Crystal record: Hg2BiSbAs2 (Pc)

Hg2BiSbAs2 was derived from HgSbAs (R3m) by making a 2 + 2 superlattice of Sb and Bi (11-20) planes (on the ordered crystal's own axes).

VASP relaxed the cell in PBEsol, with PBE PAW potentials (As, Sb, Hg, Bi_d), a 450 eV cutoff, Gaussian smearing of 0.1 eV. That geometry also served for the hybrid HSE06 (VASP). A copy was also relaxed with the machine-learned potential PET-OMAD-S.

Computing times, on virtual CPUs of a shared Intel Xeon server
Method | k-points | One run
PBEsol (VASP) | 5×5×4 | 4.2 min on 2 CPUs
OFR2 (VASP) | 5×5×4 | 2.2 min on 4 CPUs
HSE06 (VASP) | 6×6×4 | 62 min on 16 CPUs
PET-OMAD-S | n/a | under 1 s on 1 CPU
One run is the wall time to compute the 12-atom cell from scratch, at fixed geometry with those k-points, plus any analysis of its bands, orbitals and charges, which differs between methods. HSE06 (VASP) takes its exact exchange from every second k-point along each axis.

HSE06 tends to make a metal's bands too wide and its moments too large, so a GGA is often nearer to measurement. The density of states is a broadened average over interpolated bands, and can be 20% or more from the value at the Fermi level itself. A review of the runs doubts the density of states, as the k-mesh, or the interpolation on it, may be too coarse.

The crystal is monoclinic (Pc). Its primitive cell in POSCAR format:
Hg2BiSbAs2
1.0
2.2398 -6.4835 0
-6.3715 0.1936 0
0 0 -7.9012
As Bi Sb Hg
4 2 2 4
Direct
0.2097 0.6519 0.0058
0.2223 0.6455 0.4938
0.7223 0.6455 0.2562
0.7097 0.6519 0.7442
0.4595 0.3819 0.0005
0.9595 0.3819 0.7495
0.4657 0.39 0.4995
0.9657 0.39 0.2505
0.9862 0.983 0.0029
0.0033 0.9881 0.4976
0.5033 0.9881 0.2524
0.4862 0.983 0.7471

At 0 K, PET-OMAD-S finds no imaginary vibration in a supercell of 48 atoms. In PBEsol it is unstable against its elements.

Property | Method and value
Formation energy (eV/atom) | PBEsol gives 0.075, PET-OMAD-S gives 0.070
Volume per atom (Å³) | PBEsol gives 26.91, PET-OMAD-S gives 26.74
Bulk modulus (GPa) | PET-OMAD-S gives 21
Density of states within 0.4 eV of E_F (states/eV per atom) | PBEsol gives 0.28, HSE06 gives 0.23

It has no band gap in PBEsol. It has none in HSE06 either. r2SCAN in the program VASP has no result, as it relaxes the crystal to another structure.